Relaxed structures: KRuO3

In KRuO3, every K atom was replaced by Li, Na, Rb or Cs. Each began in the structure of KRuO3, and the atoms and the lattice relaxed within its symmetry.

RbRuO3 (P21/c), held on the lattice of KRuO3, spin-polarized, relaxed in PBEsol:
{"group": "P2_1/c", "cell": {"a": 7.259, "b": 5.458, "c": 11.274, "beta": 118.45}, "sites": [["O", "4e", 0.2095, 0.2473, 0.5359], ["O", "4e", 0.347, 0.5508, 0.391], ["O", "4e", 0.4381, 0.0508, 0.379], ["Rb", "4e", 0.2146, 0.7379, 0.6433], ["Ru", "4e", 0.4253, 0.2493, 0.5078]]}
